Relaxed structures: Y3Au2Ga

A uniaxial stress strained Y3Au2Ga along [100]. Positive strain is tensile. The atoms and the rest of the lattice relaxed, so that the only stress is the imposed one.

Y3Au2Ga (P4/mmm), relaxed in r2SCAN (our DFT code):
{"group": "P4/mmm", "cell": {"a": 3.571, "c": 10.812}, "sites": [["Au", "2h", 0.5, 0.5, 0.1712], ["Ga", "1d", 0.5, 0.5, 0.5], ["Y", "1a", 0, 0, 0], ["Y", "2g", 0, 0, 0.3342]]}

Y3Au2Ga (P4/mmm), relaxed in PBEsol (our DFT code):
{"group": "P4/mmm", "cell": {"a": 3.527, "c": 10.736}, "sites": [["Au", "2h", 0.5, 0.5, 0.1715], ["Ga", "1d", 0.5, 0.5, 0.5], ["Y", "1a", 0, 0, 0], ["Y", "2g", 0, 0, 0.3343]]}

Y3Au2Ga (P4/mmm), relaxed in LDA (VASP):
{"group": "P4/mmm", "cell": {"a": 3.489, "c": 10.649}, "sites": [["Au", "2h", 0.5, 0.5, 0.1717], ["Ga", "1d", 0.5, 0.5, 0.5], ["Y", "1a", 0, 0, 0], ["Y", "2g", 0, 0, 0.3348]]}

Y3Au2Ga (P4/mmm), relaxed in r2SCAN+SOC (our DFT code):
{"group": "P4/mmm", "cell": {"a": 3.567, "c": 10.789}, "sites": [["Au", "2h", 0.5, 0.5, 0.1716], ["Ga", "1d", 0.5, 0.5, 0.5], ["Y", "1a", 0, 0, 0], ["Y", "2g", 0, 0, 0.3333]]}

Y3Au2Ga (P4/mmm), relaxed in rMS-RPBEl (VASP):
{"group": "P4/mmm", "cell": {"a": 3.593, "c": 10.784}, "sites": [["Au", "2h", 0.5, 0.5, 0.1719], ["Ga", "1d", 0.5, 0.5, 0.5], ["Y", "1a", 0, 0, 0], ["Y", "2g", 0, 0, 0.3331]]}

Y3Au2Ga (P4/mmm), relaxed in HSE06 (our DFT code):
{"group": "P4/mmm", "cell": {"a": 3.58, "c": 10.84}, "sites": [["Au", "2h", 0.5, 0.5, 0.1712], ["Ga", "1d", 0.5, 0.5, 0.5], ["Y", "1a", 0, 0, 0], ["Y", "2g", 0, 0, 0.3333]]}

Y3Au2Ga (P4/mmm), relaxed in HSE12s+SOC (our DFT code):
{"group": "P4/mmm", "cell": {"a": 3.575, "c": 10.862}, "sites": [["Au", "2h", 0.5, 0.5, 0.1716], ["Ga", "1d", 0.5, 0.5, 0.5], ["Y", "1a", 0, 0, 0], ["Y", "2g", 0, 0, 0.3327]]}

Y3Au2Ga (P4/mmm), -0.75% uniaxial strain along [100], relaxed in r2SCAN (our DFT code):
{"group": "Pmmm", "cell": {"a": 3.544, "b": 3.574, "c": 10.855}, "sites": [["Au", "2t", 0.5, 0.5, 0.171], ["Ga", "1h", 0.5, 0.5, 0.5], ["Y", "1a", 0, 0, 0], ["Y", "2q", 0, 0, 0.3343]]}

Y3Au2Ga (P4/mmm), -0.75% uniaxial strain along [100], relaxed in PBEsol (our DFT code):
{"group": "Pmmm", "cell": {"a": 3.501, "b": 3.533, "c": 10.773}, "sites": [["Au", "2t", 0.5, 0.5, 0.1713], ["Ga", "1h", 0.5, 0.5, 0.5], ["Y", "1a", 0, 0, 0], ["Y", "2q", 0, 0, 0.3343]]}

Y3Au2Ga (P4/mmm), -0.75% uniaxial strain along [100], relaxed in LDA (VASP):
{"group": "Pmmm", "cell": {"a": 3.463, "b": 3.495, "c": 10.687}, "sites": [["Au", "2t", 0.5, 0.5, 0.1714], ["Ga", "1h", 0.5, 0.5, 0.5], ["Y", "1a", 0, 0, 0], ["Y", "2q", 0, 0, 0.3348]]}

Y3Au2Ga (P4/mmm), -0.75% uniaxial strain along [100], relaxed in r2SCAN+SOC (our DFT code):
{"group": "Pmmm", "cell": {"a": 3.54, "b": 3.573, "c": 10.828}, "sites": [["Au", "2t", 0.5, 0.5, 0.1714], ["Ga", "1h", 0.5, 0.5, 0.5], ["Y", "1a", 0, 0, 0], ["Y", "2q", 0, 0, 0.3334]]}

Y3Au2Ga (P4/mmm), -0.75% uniaxial strain along [100], relaxed in rMS-RPBEl (VASP):
{"group": "Pmmm", "cell": {"a": 3.566, "b": 3.598, "c": 10.823}, "sites": [["Au", "2t", 0.5, 0.5, 0.1717], ["Ga", "1h", 0.5, 0.5, 0.5], ["Y", "1a", 0, 0, 0], ["Y", "2q", 0, 0, 0.3331]]}

Y3Au2Ga (P4/mmm), -0.75% uniaxial strain along [100], relaxed in HSE06 (our DFT code):
{"group": "Pmmm", "cell": {"a": 3.553, "b": 3.587, "c": 10.873}, "sites": [["Au", "2t", 0.5, 0.5, 0.171], ["Ga", "1h", 0.5, 0.5, 0.5], ["Y", "1a", 0, 0, 0], ["Y", "2q", 0, 0, "1/3"]]}

Y3Au2Ga (P4/mmm), -0.75% uniaxial strain along [100], relaxed in HSE12s+SOC (our DFT code):
{"group": "Pmmm", "cell": {"a": 3.549, "b": 3.582, "c": 10.895}, "sites": [["Au", "2t", 0.5, 0.5, 0.1713], ["Ga", "1h", 0.5, 0.5, 0.5], ["Y", "1a", 0, 0, 0], ["Y", "2q", 0, 0, 0.3326]]}

Y3Au2Ga (P4/mmm), +0.75% uniaxial strain along [100], relaxed in r2SCAN (our DFT code):
{"group": "Pmmm", "cell": {"a": 3.567, "b": 3.598, "c": 10.768}, "sites": [["Au", "2t", 0.5, 0.5, 0.1713], ["Ga", "1h", 0.5, 0.5, 0.5], ["Y", "1a", 0, 0, 0], ["Y", "2q", 0, 0, 0.3341]]}

Y3Au2Ga (P4/mmm), +0.75% uniaxial strain along [100], relaxed in PBEsol (our DFT code):
{"group": "Pmmm", "cell": {"a": 3.522, "b": 3.554, "c": 10.697}, "sites": [["Au", "2t", 0.5, 0.5, 0.1717], ["Ga", "1h", 0.5, 0.5, 0.5], ["Y", "1a", 0, 0, 0], ["Y", "2q", 0, 0, 0.3343]]}

Y3Au2Ga (P4/mmm), +0.75% uniaxial strain along [100], relaxed in LDA (VASP):
{"group": "Pmmm", "cell": {"a": 3.483, "b": 3.515, "c": 10.608}, "sites": [["Au", "2t", 0.5, 0.5, 0.172], ["Ga", "1h", 0.5, 0.5, 0.5], ["Y", "1a", 0, 0, 0], ["Y", "2q", 0, 0, 0.3348]]}

Y3Au2Ga (P4/mmm), +0.75% uniaxial strain along [100], relaxed in r2SCAN+SOC (our DFT code):
{"group": "Pmmm", "cell": {"a": 3.562, "b": 3.594, "c": 10.75}, "sites": [["Au", "2t", 0.5, 0.5, 0.1718], ["Ga", "1h", 0.5, 0.5, 0.5], ["Y", "1a", 0, 0, 0], ["Y", "2q", 0, 0, 0.3332]]}

Y3Au2Ga (P4/mmm), +0.75% uniaxial strain along [100], relaxed in rMS-RPBEl (VASP):
{"group": "Pmmm", "cell": {"a": 3.588, "b": 3.62, "c": 10.747}, "sites": [["Au", "2t", 0.5, 0.5, 0.172], ["Ga", "1h", 0.5, 0.5, 0.5], ["Y", "1a", 0, 0, 0], ["Y", "2q", 0, 0, 0.333]]}

Y3Au2Ga (P4/mmm), +0.75% uniaxial strain along [100], relaxed in HSE06 (our DFT code):
{"group": "Pmmm", "cell": {"a": 3.574, "b": 3.607, "c": 10.806}, "sites": [["Au", "2t", 0.5, 0.5, 0.1714], ["Ga", "1h", 0.5, 0.5, 0.5], ["Y", "1a", 0, 0, 0], ["Y", "2q", 0, 0, 0.3332]]}

Y3Au2Ga (P4/mmm), +0.75% uniaxial strain along [100], relaxed in HSE12s+SOC (our DFT code):
{"group": "Pmmm", "cell": {"a": 3.569, "b": 3.602, "c": 10.828}, "sites": [["Au", "2t", 0.5, 0.5, 0.1718], ["Ga", "1h", 0.5, 0.5, 0.5], ["Y", "1a", 0, 0, 0], ["Y", "2q", 0, 0, 0.3326]]}

Y3Au2Ga (P4/mmm), +1.5% uniaxial strain along [100], relaxed in r2SCAN (our DFT code):
{"group": "Pmmm", "cell": {"a": 3.563, "b": 3.624, "c": 10.725}, "sites": [["Au", "2t", 0.5, 0.5, 0.1714], ["Ga", "1h", 0.5, 0.5, 0.5], ["Y", "1a", 0, 0, 0], ["Y", "2q", 0, 0, 0.3339]]}

Y3Au2Ga (P4/mmm), +1.5% uniaxial strain along [100], relaxed in PBEsol (our DFT code):
{"group": "Pmmm", "cell": {"a": 3.516, "b": 3.58, "c": 10.655}, "sites": [["Au", "2t", 0.5, 0.5, 0.1719], ["Ga", "1h", 0.5, 0.5, 0.5], ["Y", "1a", 0, 0, 0], ["Y", "2q", 0, 0, 0.3342]]}

Y3Au2Ga (P4/mmm), +1.5% uniaxial strain along [100], relaxed in LDA (VASP):
{"group": "Pmmm", "cell": {"a": 3.478, "b": 3.541, "c": 10.566}, "sites": [["Au", "2t", 0.5, 0.5, 0.1722], ["Ga", "1h", 0.5, 0.5, 0.5], ["Y", "1a", 0, 0, 0], ["Y", "2q", 0, 0, 0.3347]]}

Y3Au2Ga (P4/mmm), +1.5% uniaxial strain along [100], relaxed in r2SCAN+SOC (our DFT code):
{"group": "Pmmm", "cell": {"a": 3.556, "b": 3.621, "c": 10.711}, "sites": [["Au", "2t", 0.5, 0.5, 0.1719], ["Ga", "1h", 0.5, 0.5, 0.5], ["Y", "1a", 0, 0, 0], ["Y", "2q", 0, 0, 0.3331]]}

Y3Au2Ga (P4/mmm), +1.5% uniaxial strain along [100], relaxed in rMS-RPBEl (VASP):
{"group": "Pmmm", "cell": {"a": 3.582, "b": 3.647, "c": 10.711}, "sites": [["Au", "2t", 0.5, 0.5, 0.172], ["Ga", "1h", 0.5, 0.5, 0.5], ["Y", "1a", 0, 0, 0], ["Y", "2q", 0, 0, 0.3328]]}

Y3Au2Ga (P4/mmm), +1.5% uniaxial strain along [100], relaxed in HSE06 (our DFT code):
{"group": "Pmmm", "cell": {"a": 3.568, "b": 3.634, "c": 10.772}, "sites": [["Au", "2t", 0.5, 0.5, 0.1716], ["Ga", "1h", 0.5, 0.5, 0.5], ["Y", "1a", 0, 0, 0], ["Y", "2q", 0, 0, 0.3332]]}

Y3Au2Ga (P4/mmm), +1.5% uniaxial strain along [100], relaxed in HSE12s+SOC (our DFT code):
{"group": "Pmmm", "cell": {"a": 3.563, "b": 3.629, "c": 10.793}, "sites": [["Au", "2t", 0.5, 0.5, 0.1721], ["Ga", "1h", 0.5, 0.5, 0.5], ["Y", "1a", 0, 0, 0], ["Y", "2q", 0, 0, 0.3326]]}

Y3Au2Ga (P4/mmm), +1.5% uniaxial strain along [100], other dimensions held, relaxed in r2SCAN (our DFT code):
{"group": "Pmmm", "cell": {"a": 3.571, "b": 3.624, "c": 10.812}, "sites": [["Au", "2t", 0.5, 0.5, 0.1712], ["Ga", "1h", 0.5, 0.5, 0.5], ["Y", "1a", 0, 0, 0], ["Y", "2q", 0, 0, 0.3337]]}

Y3Au2Ga (P4/mmm), +1.5% uniaxial strain along [100], other dimensions held, relaxed in PBEsol (our DFT code):
{"group": "Pmmm", "cell": {"a": 3.527, "b": 3.58, "c": 10.736}, "sites": [["Au", "2t", 0.5, 0.5, 0.1716], ["Ga", "1h", 0.5, 0.5, 0.5], ["Y", "1a", 0, 0, 0], ["Y", "2q", 0, 0, 0.334]]}

Y3Au2Ga (P4/mmm), +1.5% uniaxial strain along [100], other dimensions held, relaxed in LDA (VASP):
{"group": "Pmmm", "cell": {"a": 3.489, "b": 3.541, "c": 10.649}, "sites": [["Au", "2t", 0.5, 0.5, 0.1719], ["Ga", "1h", 0.5, 0.5, 0.5], ["Y", "1a", 0, 0, 0], ["Y", "2q", 0, 0, 0.3345]]}

Y3Au2Ga (P4/mmm), +1.5% uniaxial strain along [100], other dimensions held, relaxed in r2SCAN+SOC (our DFT code):
{"group": "Pmmm", "cell": {"a": 3.567, "b": 3.621, "c": 10.789}, "sites": [["Au", "2t", 0.5, 0.5, 0.1717], ["Ga", "1h", 0.5, 0.5, 0.5], ["Y", "1a", 0, 0, 0], ["Y", "2q", 0, 0, 0.3328]]}

Y3Au2Ga (P4/mmm), +1.5% uniaxial strain along [100], other dimensions held, relaxed in rMS-RPBEl (VASP):
{"group": "Pmmm", "cell": {"a": 3.593, "b": 3.647, "c": 10.785}, "sites": [["Au", "2t", 0.5, 0.5, 0.1719], ["Ga", "1h", 0.5, 0.5, 0.5], ["Y", "1a", 0, 0, 0], ["Y", "2q", 0, 0, 0.3325]]}

Y3Au2Ga (P4/mmm), +1.5% uniaxial strain along [100], other dimensions held, relaxed in HSE06 (our DFT code):
{"group": "Pmmm", "cell": {"a": 3.58, "b": 3.634, "c": 10.84}, "sites": [["Au", "2t", 0.5, 0.5, 0.1713], ["Ga", "1h", 0.5, 0.5, 0.5], ["Y", "1a", 0, 0, 0], ["Y", "2q", 0, 0, 0.3329]]}

Y3Au2Ga (P4/mmm), +1.5% uniaxial strain along [100], other dimensions held, relaxed in HSE12s+SOC (our DFT code):
{"group": "Pmmm", "cell": {"a": 3.576, "b": 3.629, "c": 10.862}, "sites": [["Au", "2t", 0.5, 0.5, 0.1718], ["Ga", "1h", 0.5, 0.5, 0.5], ["Y", "1a", 0, 0, 0], ["Y", "2q", 0, 0, 0.3323]]}
